Relaxed structures: GaAlAs2

Biaxial strain was applied to GaAlAs2 in the (0001) plane. Positive strain is tensile. The atoms and the rest of the lattice relaxed, so that the only stress is the imposed one.

GaAlAs2 (P3m1), -2% biaxial strain in the (0001) plane, relaxed in PBEsol (GPAW):
{"group": "P3m1", "cell": {"a": 3.931, "c": 6.664}, "sites": [["Al", "1b", "1/3", "2/3", 0.4983], ["As", "1b", "1/3", "2/3", 0.1283], ["As", "1c", "2/3", "1/3", 0.627], ["Ga", "1c", "2/3", "1/3", 0.9965]]}

GaAlAs2 (P3m1), -1% biaxial strain in the (0001) plane, relaxed in PBEsol (GPAW):
{"group": "P3m1", "cell": {"a": 3.971, "c": 6.632}, "sites": [["Al", "1b", "1/3", "2/3", 0.4996], ["As", "1b", "1/3", "2/3", 0.1273], ["As", "1c", "2/3", "1/3", 0.6257], ["Ga", "1c", "2/3", "1/3", 0.9977]]}

GaAlAs2 (P3m1), +1% biaxial strain in the (0001) plane, relaxed in PBEsol (GPAW):
{"group": "P3m1", "cell": {"a": 4.051, "c": 6.571}, "sites": [["Al", "1b", "1/3", "2/3", 0.5019], ["As", "1b", "1/3", "2/3", 0.1254], ["As", "1c", "2/3", "1/3", 0.6231], ["Ga", "1c", "2/3", "1/3", 0.9997]]}

GaAlAs2 (P3m1), +2% biaxial strain in the (0001) plane, relaxed in PBEsol (GPAW):
{"group": "P3m1", "cell": {"a": 4.091, "c": 6.543}, "sites": [["Al", "1b", "1/3", "2/3", 0.503], ["As", "1b", "1/3", "2/3", 0.1246], ["As", "1c", "2/3", "1/3", 0.6219], ["Ga", "1c", "2/3", "1/3", 0.0007]]}

GaAlAs2 (P3m1), +2% biaxial strain in the (0001) plane, other dimensions held, relaxed in PBEsol (GPAW):
{"group": "P3m1", "cell": {"a": 4.091, "c": 6.601}, "sites": [["Al", "1b", "1/3", "2/3", 0.5023], ["As", "1b", "1/3", "2/3", 0.1251], ["As", "1c", "2/3", "1/3", 0.6227], ["Ga", "1c", "2/3", "1/3", 0.0001]]}
